Relaxed structures: TaNb5N6

In TaNb5N6, every N atom was replaced by C or P. Each began in the structure of TaNb5N6, and the atoms and the lattice relaxed within its symmetry.

TaNb5N6 (R3), unstable to distortion according to a learned potential, relaxed in PBEsol (VASP):
{"group": "R3", "cell": {"a": 5.455, "c": 17.954}, "sites": [["N", "3a", 0, 0, 0.2163], ["N", "3a", 0, 0, 0.547], ["N", "3a", 0, 0, 0.8804], ["N", "9b", 0.0006, 0.3328, 0.3807], ["Nb", "3a", 0, 0, 0.6564], ["Nb", "3a", 0, 0, 0.9899], ["Nb", "9b", 0.0001, 0.3321, 0.1573], ["Ta", "3a", 0, 0, 0.326]]}

TaNb5C6 (R32), relaxed in PBEsol (VASP):
{"group": "R32", "cell": {"a": 6.376, "c": 13.199}, "sites": [["C", "3a", 0, 0, 0], ["C", "6c", 0, 0, 0.334], ["C", "9e", 0, 0.3323, 0.5], ["Nb", "6c", 0, 0, 0.1671], ["Nb", "9d", 0, 0.3329, 0], ["Ta", "3b", 0, 0, 0.5]]}

TaNb5P6 (R3), unstable to distortion according to a learned potential, relaxed in PBEsol (VASP):
{"group": "R3", "cell": {"a": 5.806, "c": 23.16}, "sites": [["Nb", "3a", 0, 0, 0.0135], ["Nb", "3a", 0, 0, 0.3481], ["Nb", "9b", 0.0012, 0.3277, 0.8456], ["P", "3a", 0, 0, 0.117], ["P", "3a", 0, 0, 0.4513], ["P", "3a", 0, 0, 0.7795], ["P", "9b", 0.0113, 0.3363, 0.9494], ["Ta", "3a", 0, 0, 0.6754]]}

TaNb5C6 (R3), held on the lattice of TaNb5N6, relaxed in r2SCAN (VASP):
{"group": "R3", "cell": {"a": 5.491, "c": 18.066}, "sites": [["C", "3a", 0, 0, 0.123], ["C", "3a", 0, 0, 0.4566], ["C", "3a", 0, 0, 0.7862], ["C", "9b", 0.002, 0.3337, 0.9555], ["Nb", "3a", 0, 0, 0.0071], ["Nb", "3a", 0, 0, 0.3407], ["Nb", "9b", 0.0005, 0.3314, 0.8397], ["Ta", "3a", 0, 0, 0.6708]]}

TaNb5C6 (R3), held on the lattice of TaNb5N6, relaxed in PBEsol (VASP):
{"group": "R3", "cell": {"a": 5.455, "c": 17.953}, "sites": [["C", "3a", 0, 0, 0.123], ["C", "3a", 0, 0, 0.4566], ["C", "3a", 0, 0, 0.7858], ["C", "9b", 0.0033, 0.3336, 0.9552], ["Nb", "3a", 0, 0, 0.0076], ["Nb", "3a", 0, 0, 0.3411], ["Nb", "9b", 0.0004, 0.331, 0.8399], ["Ta", "3a", 0, 0, 0.6706]]}
